Relaxed structures: NbB2

In NbB2, one Nb atom in 18 was replaced by Si or Ge. All runs used one cell of 54 atoms, in which the atoms and the lattice relaxed.

NbB2 (P-3m1), relaxed in r2SCAN+D3(BJ):
{"group": "P-3m1", "cell": {"a": 3.09, "c": 3.308}, "sites": [["B", "2d", "1/3", "2/3", 0.499], ["Nb", "1a", 0, 0, 0]]}

NbB2 (P-3m1), relaxed in HISS:
{"group": "P-3m1", "cell": {"a": 3.083, "c": 3.288}, "sites": [["B", "2d", "1/3", "2/3", 0.4987], ["Nb", "1a", 0, 0, 0]]}

Si substituting for Nb in NbB2 (P-3m1), 1 in 18, relaxed in r2SCAN:
{"group": "R-3m", "cell": {"a": 9.288, "c": 20.025}, "sites": [["B", "18h", 0.1096, 0.5548, 0.4164], ["B", "18h", 0.1096, 0.2193, 0.9183], ["B", "18h", 0.1097, 0.2194, 0.0821], ["B", "18h", 0.1102, 0.5551, 0.2501], ["B", "18h", 0.1108, 0.5554, 0.9163], ["B", "18h", 0.111, 0.2221, 0.4173], ["Nb", "3b", 0, 0, 0.5], ["Nb", "6c", 0, 0, 0.1689], ["Nb", "6c", 0, 0, 0.3335], ["Nb", "18f", 0, 0.3373, 0], ["Nb", "18g", 0, 0.3325, 0.5], ["Si", "3a", 0, 0, 0]]}

Si substituting for Nb in NbB2 (P-3m1), 1 in 18, relaxed in PBEsol:
{"group": "R-3m", "cell": {"a": 9.274, "c": 19.801}, "sites": [["B", "18h", 0.1098, 0.2197, 0.9181], ["B", "18h", 0.1099, 0.5549, 0.4165], ["B", "18h", 0.1099, 0.2198, 0.0822], ["B", "18h", 0.1103, 0.5551, 0.2501], ["B", "18h", 0.1108, 0.5554, 0.9164], ["B", "18h", 0.111, 0.2221, 0.4173], ["Nb", "3b", 0, 0, 0.5], ["Nb", "6c", 0, 0, 0.1687], ["Nb", "6c", 0, 0, 0.3335], ["Nb", "18f", 0, 0.3369, 0], ["Nb", "18g", 0, 0.3327, 0.5], ["Si", "3a", 0, 0, 0]]}

Si substituting for Nb in NbB2 (P-3m1), 1 in 18, relaxed in r2SCAN+D3(BJ):
{"group": "R-3m", "cell": {"a": 9.253, "c": 19.911}, "sites": [["B", "18h", 0.1095, 0.2191, 0.9184], ["B", "18h", 0.1096, 0.5548, 0.4164], ["B", "18h", 0.1096, 0.2192, 0.082], ["B", "18h", 0.1101, 0.555, 0.2501], ["B", "18h", 0.1108, 0.5554, 0.9163], ["B", "18h", 0.111, 0.2221, 0.4173], ["Nb", "3b", 0, 0, 0.5], ["Nb", "6c", 0, 0, 0.1689], ["Nb", "6c", 0, 0, 0.3335], ["Nb", "18f", 0, 0.3372, 0], ["Nb", "18g", 0, 0.3326, 0.5], ["Si", "3a", 0, 0, 0]]}

Si substituting for Nb in NbB2 (P-3m1), 1 in 18, relaxed in HISS:
{"group": "R-3m", "cell": {"a": 9.239, "c": 19.796}, "sites": [["B", "18h", 0.1097, 0.5549, 0.4164], ["B", "18h", 0.1099, 0.2197, 0.9181], ["B", "18h", 0.1099, 0.2198, 0.0821], ["B", "18h", 0.1103, 0.5552, 0.2501], ["B", "18h", 0.1107, 0.5554, 0.9163], ["B", "18h", 0.111, 0.222, 0.4173], ["Nb", "3b", 0, 0, 0.5], ["Nb", "6c", 0, 0, 0.169], ["Nb", "6c", 0, 0, 0.3334], ["Nb", "18f", 0, 0.3373, 0], ["Nb", "18g", 0, 0.3324, 0.5], ["Si", "3a", 0, 0, 0]]}

Si substituting for Nb in NbB2 (P-3m1), 1 in 18, relaxed in HSE06:
{"group": "R-3m", "cell": {"a": 9.275, "c": 19.836}, "sites": [["B", "18h", 0.1098, 0.5549, 0.4165], ["B", "18h", 0.1099, 0.2198, 0.9181], ["B", "18h", 0.1099, 0.2199, 0.0822], ["B", "18h", 0.1104, 0.5552, 0.2502], ["B", "18h", 0.1108, 0.5554, 0.9163], ["B", "18h", 0.111, 0.222, 0.4173], ["Nb", "3b", 0, 0, 0.5], ["Nb", "6c", 0, 0, 0.1689], ["Nb", "6c", 0, 0, 0.3334], ["Nb", "18f", 0, 0.3372, 0], ["Nb", "18g", 0, 0.3324, 0.5], ["Si", "3a", 0, 0, 0]]}

Ge substituting for Nb in NbB2 (P-3m1), 1 in 18, relaxed in r2SCAN:
{"group": "R-3m", "cell": {"a": 9.295, "c": 20.13}, "sites": [["B", "18h", 0.1103, 0.5552, 0.4166], ["B", "18h", 0.1109, 0.5554, 0.9165], ["B", "18h", 0.111, 0.2219, 0.4173], ["B", "18h", 0.111, 0.5555, 0.2501], ["B", "18h", 0.111, 0.222, 0.0838], ["B", "18h", 0.1111, 0.2221, 0.9162], ["Ge", "3a", 0, 0, 0], ["Nb", "3b", 0, 0, 0.5], ["Nb", "6c", 0, 0, 0.1689], ["Nb", "6c", 0, 0, 0.3336], ["Nb", "18f", 0, 0.3372, 0], ["Nb", "18g", 0, 0.3321, 0.5]]}

Ge substituting for Nb in NbB2 (P-3m1), 1 in 18, relaxed in PBEsol:
{"group": "R-3m", "cell": {"a": 9.28, "c": 19.895}, "sites": [["B", "18h", 0.1105, 0.5553, 0.4166], ["B", "18h", 0.1109, 0.5554, 0.9165], ["B", "18h", 0.111, 0.222, 0.4173], ["B", "18h", 0.111, 0.5555, 0.5828], ["B", "18h", 0.1111, 0.5555, 0.2502], ["B", "18h", 0.1111, 0.2222, 0.0838], ["Ge", "3a", 0, 0, 0], ["Nb", "3b", 0, 0, 0.5], ["Nb", "6c", 0, 0, 0.1686], ["Nb", "6c", 0, 0, 0.3335], ["Nb", "18f", 0, 0.3367, 0], ["Nb", "18g", 0, 0.3323, 0.5]]}

Ge substituting for Nb in NbB2 (P-3m1), 1 in 18, relaxed in r2SCAN+D3(BJ):
{"group": "R-3m", "cell": {"a": 9.262, "c": 20.012}, "sites": [["B", "18h", 0.1103, 0.5552, 0.4166], ["B", "18h", 0.1109, 0.5554, 0.9165], ["B", "18h", 0.1109, 0.5555, 0.2502], ["B", "18h", 0.1109, 0.2219, 0.0837], ["B", "18h", 0.111, 0.2219, 0.4173], ["B", "18h", 0.111, 0.2219, 0.9163], ["Ge", "3a", 0, 0, 0], ["Nb", "3b", 0, 0, 0.5], ["Nb", "6c", 0, 0, 0.1688], ["Nb", "6c", 0, 0, 0.3336], ["Nb", "18f", 0, 0.3371, 0], ["Nb", "18g", 0, 0.3322, 0.5]]}

Ge substituting for Nb in NbB2 (P-3m1), 1 in 18, relaxed in HISS:
{"group": "R-3m", "cell": {"a": 9.244, "c": 19.89}, "sites": [["B", "18h", 0.1104, 0.5552, 0.4166], ["B", "18h", 0.1109, 0.5554, 0.9164], ["B", "18h", 0.1109, 0.2219, 0.4174], ["B", "18h", 0.111, 0.5555, 0.5828], ["B", "18h", 0.1111, 0.5555, 0.2502], ["B", "18h", 0.1111, 0.2222, 0.0837], ["Ge", "3a", 0, 0, 0], ["Nb", "3b", 0, 0, 0.5], ["Nb", "6c", 0, 0, 0.169], ["Nb", "6c", 0, 0, 0.3335], ["Nb", "18f", 0, 0.3372, 0], ["Nb", "18g", 0, 0.332, 0.5]]}

Ge substituting for Nb in NbB2 (P-3m1), 1 in 18, relaxed in HSE06:
{"group": "R-3m", "cell": {"a": 9.279, "c": 19.936}, "sites": [["B", "18h", 0.1104, 0.5552, 0.4166], ["B", "18h", 0.1109, 0.5554, 0.9165], ["B", "18h", 0.1109, 0.5555, 0.5828], ["B", "18h", 0.1109, 0.2219, 0.4174], ["B", "18h", 0.1111, 0.5555, 0.7505], ["B", "18h", 0.1111, 0.2222, 0.5835], ["Ge", "3a", 0, 0, 0], ["Nb", "3b", 0, 0, 0.5], ["Nb", "6c", 0, 0, 0.169], ["Nb", "6c", 0, 0, 0.3335], ["Nb", "18f", 0, 0.3371, 0], ["Nb", "18g", 0, 0.332, 0.5]]}
